Relaxed structures: GaAlPAs

The amount of Se in GaAlPAs was varied, by putting it in place of one P atom in cells of 32 and 16 atoms. In each cell the atoms and the lattice relaxed.

Se substituting for P in GaAlPAs (Pmm2), 12.5% Se, relaxed in r2SCAN (VASP):
{"group": "Fmm2", "cell": {"a": 15.75, "b": 15.937, "c": 11.113}, "sites": [["Al", "8d", 0.1245, 0, 0.6294], ["Al", "8d", 0.131, 0, 0.1228], ["Al", "16e", 0.1257, 0.25, 0.6296], ["As", "16e", 0.1247, 0.1258, 0.0004], ["As", "16e", 0.1265, 0.1251, 0.5018], ["Ga", "8c", 0, 0.1236, 0.8692], ["Ga", "8c", 0, 0.1363, 0.3784], ["Ga", "16e", 0.2496, 0.1253, 0.869], ["P", "4a", 0, 0, 0.7494], ["P", "8b", 0.25, 0.25, 0.2499], ["P", "8c", 0, 0.2472, 0.7483], ["P", "8d", 0.2492, 0, 0.7504], ["Se", "4a", 0, 0, 0.2503]]}

Se substituting for P in GaAlPAs (Pmm2), 12.5% Se, relaxed in PBEsol (VASP):
{"group": "Fmm2", "cell": {"a": 15.74, "b": 15.931, "c": 11.104}, "sites": [["Al", "8d", 0.1245, 0, 0.6295], ["Al", "8d", 0.131, 0, 0.1231], ["Al", "16e", 0.1257, 0.2499, 0.6297], ["As", "16e", 0.1246, 0.1259, 0], ["As", "16e", 0.1266, 0.125, 0.5013], ["Ga", "8c", 0, 0.1236, 0.8689], ["Ga", "8c", 0, 0.1363, 0.3777], ["Ga", "16e", 0.2494, 0.1253, 0.8689], ["P", "4a", 0, 0, 0.75], ["P", "8b", 0.25, 0.25, 0.2506], ["P", "8c", 0, 0.247, 0.7485], ["P", "8d", 0.2492, 0, 0.7511], ["Se", "4a", 0, 0, 0.2515]]}

Se substituting for P in GaAlPAs (Pmm2), 25% Se, relaxed in r2SCAN (VASP):
16
Lattice="3.9367 4.0097 5.5759 -3.9367 4.0097 -5.5759 -3.9367 -4.0097 5.5759" pbc="T T T"
As -3.96 2.011 -1.376
Al -3.919 4.01 0.048
Al -0.018 4.01 0.048
Se -5.905 0 1.398
P -1.968 0 1.405
P -1.968 4.01 1.391
Ga -1.968 2.013 2.702
Ga -1.968 6.006 2.702
Ga 1.968 2.16 2.817
Ga 1.968 5.859 2.817
As -3.913 -1.998 4.2
As -3.913 1.998 4.2
As -0.023 1.998 4.2
Al 0.086 4.01 5.558
Al 3.85 4.01 5.558
P -1.968 0 6.94

Se substituting for P in GaAlPAs (Pmm2), 25% Se, relaxed in PBEsol (VASP):
16
Lattice="3.9341 4.0047 5.572 -3.9341 4.0047 -5.572 -3.9341 -4.0047 5.572" pbc="T T T"
As -3.961 2.01 -1.38
Al -3.917 4.005 0.048
Al -0.017 4.005 0.048
Se -5.901 0 1.41
P -1.967 0 1.415
P -1.967 4.005 1.393
Ga -1.967 2.013 2.694
Ga -1.967 5.996 2.694
Ga 1.967 2.159 2.814
Ga 1.967 5.85 2.814
As -3.907 -1.995 4.192
As -3.907 1.995 4.192
As -0.027 1.995 4.192
Al 0.088 4.005 5.558
Al 3.846 4.005 5.558
P -1.967 0 6.935
